Relaxed structures: CsRb2BiF6

In CsRb2BiF6, a fraction x of the Rb atoms was replaced by K. Every composition used one cell of 10 atoms with 2 of these sites, and the atoms and the lattice relaxed.

CsRb2BiF6 (R3), relaxed in r2SCAN (our DFT code):
{"group": "R3", "cell": {"a": 6.866, "c": 16.807}, "sites": [["Bi", "3a", 0, 0, 0.7591], ["Cs", "3a", 0, 0, 0.9985], ["F", "9b", 0.0006, 0.4235, 0.0299], ["F", "9b", 0.0448, 0.7734, 0.8427], ["Rb", "3a", 0, 0, 0.2532], ["Rb", "3a", 0, 0, 0.482]]}

CsRb2BiF6 (R3), relaxed in PBEsol+D3(BJ) (GPAW):
{"group": "R3", "cell": {"a": 6.783, "c": 16.364}, "sites": [["Bi", "3a", 0, 0, 0.7585], ["Cs", "3a", 0, 0, 0.9988], ["F", "9b", 0.0006, 0.4198, 0.0282], ["F", "9b", 0.0394, 0.7671, 0.8444], ["Rb", "3a", 0, 0, 0.2517], ["Rb", "3a", 0, 0, 0.4837]]}

CsRb2BiF6 (R3), relaxed in rMS-RPBEl (VASP):
{"group": "R3", "cell": {"a": 7.06, "c": 17.918}, "sites": [["Bi", "3a", 0, 0, 0.2366], ["Cs", "3a", 0, 0, 0.0046], ["F", "9b", 0.0178, 0.4355, 0.9694], ["F", "9b", 0.1053, 0.7146, 0.8252], ["Rb", "3a", 0, 0, 0.5202], ["Rb", "3a", 0, 0, 0.7441]]}

CsRb2BiF6 (R3), relaxed in r2SCAN+D3(BJ)-ATM (our DFT code):
{"group": "R3", "cell": {"a": 6.857, "c": 16.565}, "sites": [["Bi", "3a", 0, 0, 0.758], ["Cs", "3a", 0, 0, 0.0001], ["F", "9b", 0.0024, 0.4237, 0.0294], ["F", "9b", 0.0439, 0.7734, 0.8429], ["Rb", "3a", 0, 0, 0.252], ["Rb", "3a", 0, 0, 0.4838]]}

CsKRbBiF6 (R3), relaxed in PBEsol (our DFT code):
{"group": "R3", "cell": {"a": 6.709, "c": 16.548}, "sites": [["Bi", "3a", 0, 0, 0.7608], ["Cs", "3a", 0, 0, 0], ["F", "9b", 0.0424, 0.604, 0.5107], ["F", "9b", 0.1018, 0.3346, 0.3588], ["K", "3a", 0, 0, 0.2565], ["Rb", "3a", 0, 0, 0.485]]}

CsKRbBiF6 (R3), relaxed in PBEsol+D3(BJ) (GPAW):
{"group": "R3", "cell": {"a": 6.668, "c": 15.967}, "sites": [["Bi", "3a", 0, 0, 0.7589], ["Cs", "3a", 0, 0, 0.0044], ["F", "9b", 0.0013, 0.4348, 0.0229], ["F", "9b", 0.0416, 0.6048, 0.5111], ["K", "3a", 0, 0, 0.2548], ["Rb", "3a", 0, 0, 0.4903]]}

CsKRbBiF6 (R3), relaxed in rMS-RPBEl (VASP):
{"group": "R3", "cell": {"a": 6.959, "c": 17.34}, "sites": [["Bi", "3a", 0, 0, 0.7624], ["Cs", "3a", 0, 0, 0.0018], ["F", "9b", 0.0413, 0.5961, 0.5079], ["F", "9b", 0.1161, 0.3484, 0.3588], ["K", "3a", 0, 0, 0.2582], ["Rb", "3a", 0, 0, 0.4883]]}

CsKRbBiF6 (R3), relaxed in r2SCAN+D3(BJ)-ATM (our DFT code):
{"group": "R3", "cell": {"a": 6.73, "c": 16.202}, "sites": [["Bi", "3a", 0, 0, 0.7589], ["Cs", "3a", 0, 0, 0.0055], ["F", "9b", 0.0015, 0.4404, 0.0237], ["F", "9b", 0.0424, 0.5996, 0.5099], ["K", "3a", 0, 0, 0.2552], ["Rb", "3a", 0, 0, 0.4902]]}

CsK2BiF6 (R3), relaxed in PBEsol (our DFT code):
{"group": "R3", "cell": {"a": 6.596, "c": 16.883}, "sites": [["Bi", "3a", 0, 0, 0.2366], ["Cs", "3a", 0, 0, 0.0037], ["F", "9b", 0.0853, 0.7068, 0.8216], ["F", "9b", 0.1029, 0.337, 0.3044], ["K", "3a", 0, 0, 0.5267], ["K", "3a", 0, 0, 0.7443]]}

CsK2BiF6 (R3), relaxed in rMS-RPBEl (VASP):
{"group": "R3", "cell": {"a": 6.84, "c": 17.692}, "sites": [["Bi", "3a", 0, 0, 0.2351], ["Cs", "3a", 0, 0, 0.0023], ["F", "9b", 0.008, 0.4426, 0.9699], ["F", "9b", 0.0922, 0.7135, 0.8241], ["K", "3a", 0, 0, 0.5264], ["K", "3a", 0, 0, 0.7436]]}

CsK2BiF6 (R3), relaxed in r2SCAN+D3(BJ)-ATM (our DFT code):
{"group": "R3", "cell": {"a": 6.614, "c": 16.565}, "sites": [["Bi", "3a", 0, 0, 0.2384], ["Cs", "3a", 0, 0, 0.9984], ["F", "9b", 0.0882, 0.7097, 0.8222], ["F", "9b", 0.1103, 0.3405, 0.3057], ["K", "3a", 0, 0, 0.5236], ["K", "3a", 0, 0, 0.7456]]}
